Computed properties of Zr2In2N (R-3m)

This crystal was derived from Ti2In2N (R-3m) by replacing Ti by Zr.

How was it computed?
Structure relaxed by r2SCAN in a DFT program. Relaxed separately: the hybrid HSE06.

Computing times, on virtual CPUs of a shared AMD EPYC server
Method | k-points | One run
r2SCAN | 13×13×13 | 91 s on 1 CPU
r2SCAN+SOC | 13×13×13 | 77 s on 2 CPUs
HSE06 | 11×11×11 | 38 s on 12 CPUs
One run is the wall time to compute the 5-atom cell from scratch, at fixed geometry with those k-points, plus any analysis of its bands, orbitals and charges, which differs between methods.

The plasma energy is the unscreened one, from the bands' slopes on the Fermi surface, which was sampled on a fine grid of its own, and not on the k-mesh. It is not the plasmon's energy, which is shifted by transitions between bands. Among metals that have been measured, Drude fits to optical data mostly come within 10% of such values for simple and noble metals. They are up to about 40% lower for transition metals and their compounds, and lower still for strongly correlated ones. The mean over directions is a root mean square. The resistivity is only the part that phonons cause in a perfect, ordered crystal, by the Boltzmann equation with harmonic phonons and no thermal expansion. In tests, half of 74 compounds measured 1.1 to 2 times r2SCAN's value, or 1.2 to 2.1 times PBEsol's, in part from their defects. A quarter measured more, carbides often several times as much, and a few about a third less than was computed. The mean over directions is the inverse of the mean conductivity, and is near a polycrystal's value. HSE06 tends to make a metal's bands too wide and its moments too large, so a GGA is often nearer to measurement.

Where are the atoms?
{"space_group": "R-3m (No. 166, hexagonal axes)", "abc_angstrom": [3.299, 3.299, 30.733], "angles": [90, 90, 120], "sites": [["N", "3a", 0, 0, 0], ["Zr", "6c", 0, 0, 0.2927], ["In", "6c", 0, 0, 0.4539]]}

What is known of its stability?
At 0 K, r2SCAN finds no imaginary vibration in a supercell of 625 atoms.

What does the calculation predict?
Property | Method and value
Formation energy (eV/atom) | r2SCAN gives −0.970, HSE06 gives −0.932
Volume per atom (Å³) | r2SCAN gives 19.32, HSE06 gives 19.14
Resistivity from phonons at 300 K (mean over directions), in μΩ cm | r2SCAN gives 32.4
Drude plasma energy (mean over directions), in eV | r2SCAN gives 4.16

It has no band gap in r2SCAN, and the states at the Fermi level are mainly Zr d and In p. It has none in HSE06 either.